Relaxed structures: Zr3Ge3N8

In Zr3Ge3N8, one N atom in 16 (next to 3 Ge and 1 Zr) was replaced by C or O. All runs used one cell of 28 atoms, in which the atoms and the lattice relaxed.

C substituting for N (next to 3 Ge and 1 Zr) in Zr3Ge3N8 (R-3m), 1 in 16, relaxed in PBEsol (VASP):
28
Lattice="3.0467 -5.277 0 3.0467 5.277 0 0 3.518 10.391" pbc="T T T"
C 3.047 1.759 1.093
N 3.047 -3.41 1.158
N 1.617 -0.933 1.158
N 4.477 -0.933 1.158
Zr 3.047 5.277 1.959
Zr 3.047 -1.759 2.58
Zr 3.047 1.759 3.357
N 3.047 -0.142 4.05
N 1.4 2.71 4.05
N 4.693 2.71 4.05
N 3.047 5.277 4.158
Ge 3.047 -3.511 5.195
Ge 1.53 -0.883 5.195
Ge 4.564 -0.883 5.195
N 3.047 -1.759 6.238
N 1.432 0.827 6.349
N 4.661 0.827 6.349
N 3.047 3.623 6.349
Zr 3.047 1.759 7.154
Zr 3.047 5.277 7.779
Zr 3.047 -1.759 8.415
N 1.621 4.454 9.187
N 4.473 4.454 9.187
N 3.047 6.923 9.187
N 3.047 1.759 9.368
Ge 1.523 0.879 10.381
Ge 4.571 0.879 10.381
Ge 3.047 3.519 10.381

O substituting for N (next to 3 Ge and 1 Zr) in Zr3Ge3N8 (R-3m), 1 in 16, relaxed in PBEsol (VASP):
28
Lattice="3.0471 -5.2778 0 3.0471 5.2778 0 0 3.5185 10.3361" pbc="T T T"
N 3.047 -3.391 1.143
N 1.634 -0.943 1.143
N 4.461 -0.943 1.143
O 3.047 1.759 1.118
Zr 3.047 5.278 1.93
Zr 3.047 -1.759 2.603
Zr 3.047 1.759 3.243
N 3.047 -0.114 4.019
N 1.425 2.696 4.019
N 4.669 2.696 4.019
N 3.047 5.278 4.113
Ge 1.525 4.399 5.169
Ge 4.57 4.399 5.169
Ge 3.047 7.036 5.169
N 3.047 -1.759 6.24
N 1.413 0.816 6.325
N 4.681 0.816 6.325
N 3.047 3.646 6.325
Zr 3.047 1.759 7.061
Zr 3.047 5.278 7.723
Zr 3.047 -1.759 8.427
N 3.047 1.759 9.241
N 1.64 4.466 9.232
N 4.454 4.466 9.232
N 3.047 6.902 9.232
Ge 1.569 0.906 10.283
Ge 4.526 0.906 10.283
Ge 3.047 3.466 10.283
